Relaxed structures: VFeNiSi

In VFeNiSi at 16 GPa, every Fe atom was replaced by Mn, Co or Ru. Each began in the structure of VFeNiSi, and the atoms and the lattice relaxed at 16 GPa within its symmetry.

VMnNiSi (I-4m2), at 16 GPa, spin-polarized, relaxed in PBE (VASP):
{"group": "I-4m2", "cell": {"a": 3.941, "c": 5.572}, "sites": [["Mn", "2d", 0, 0.5, 0.75], ["Ni", "2c", 0, 0.5, 0.25], ["Si", "2b", 0, 0, 0.5], ["V", "2a", 0, 0, 0]]}

VCoNiSi (I-4m2), at 16 GPa, relaxed in PBE (VASP):
{"group": "I-4m2", "cell": {"a": 4.103, "c": 5.105}, "sites": [["Co", "2d", 0, 0.5, 0.75], ["Ni", "2c", 0, 0.5, 0.25], ["Si", "2b", 0, 0, 0.5], ["V", "2a", 0, 0, 0]]}

VRuNiSi (I-4m2), at 16 GPa, spin-polarized, relaxed in PBE (VASP):
{"group": "I-4m2", "cell": {"a": 4.163, "c": 5.436}, "sites": [["Ni", "2c", 0, 0.5, 0.25], ["Ru", "2d", 0, 0.5, 0.75], ["Si", "2b", 0, 0, 0.5], ["V", "2a", 0, 0, 0]]}
